Relaxed structures: HfZrH4

One point defect at a time was put into HfZrH4: Zr vacancy; Hf-on-Zr antisite; N interstitial. The perfect cell has 24 atoms. Its lattice was held, and the atoms relaxed.

A neutral Zr vacancy in HfZrH4 (C2/m), 24-atom cell, relaxed in PBE (VASP):
{"group": "C2/m", "cell": {"a": 11.159, "b": 7.026, "c": 7.026, "beta": 128.8}, "sites": [["H", "4i", 0.1223, 0, 0.3664], ["H", "4i", 0.1242, 0.5, 0.3679], ["H", "4i", 0.1264, 0, 0.8828], ["H", "4i", 0.1267, 0.5, 0.8823], ["H", "8j", 0.1239, 0.2526, 0.1218], ["H", "8j", 0.1258, 0.2523, 0.6301], ["Hf", "2a", 0, 0, 0], ["Hf", "2b", 0, 0.5, 0], ["Hf", "4e", 0.25, 0.25, 0], ["Zr", "2d", 0, 0.5, 0.5], ["Zr", "4f", 0.25, 0.25, 0.5]]}

A neutral Hf-on-Zr antisite in HfZrH4 (C2/m), 24-atom cell, relaxed in PBE (VASP):
{"group": "C2/m", "cell": {"a": 11.159, "b": 7.026, "c": 7.026, "beta": 128.8}, "sites": [["H", "4i", 0.1221, 0, 0.3716], ["H", "4i", 0.1236, 0.5, 0.3696], ["H", "4i", 0.1252, 0, 0.8749], ["H", "4i", 0.1267, 0.5, 0.8796], ["H", "8j", 0.1237, 0.2499, 0.1207], ["H", "8j", 0.1252, 0.2466, 0.6292], ["Hf", "2a", 0, 0, 0], ["Hf", "2b", 0, 0.5, 0], ["Hf", "2c", 0, 0, 0.5], ["Hf", "4e", 0.25, 0.25, 0], ["Zr", "2d", 0, 0.5, 0.5], ["Zr", "4f", 0.25, 0.25, 0.5]]}

A neutral N interstitial in HfZrH4 (C2/m), 24-atom cell, relaxed in PBE (VASP):
25
Lattice="5.5796 3.513 0.0011 -5.5796 3.513 -0.0011 -1.178 -3.513 5.4755" pbc="T T T"
Hf -5.573 3.513 -0.001
H -3.59 3.513 0.649
H -0.886 1.774 0.676
H -0.886 5.252 0.676
H 1.943 3.513 0.846
H 0.264 0 1.908
H 3.062 1.737 1.986
H -2.517 1.776 1.985
H 0.209 3.513 2.032
Zr -3.375 0 2.738
Zr 2.19 0 2.733
Zr -0.566 -1.723 2.764
Zr -0.566 1.723 2.764
H -1.564 0 3.433
H -4.142 1.648 3.376
H 1.437 1.865 3.377
H -1.405 3.513 3.42
N 0.547 0 4.174
H 2.623 0 4.847
H -0.414 -1.87 4.866
H -3.138 0 4.862
H -0.414 1.87 4.866
Hf 1.569 -1.681 5.419
Hf 1.569 1.681 5.419
Hf -1.173 0 5.459
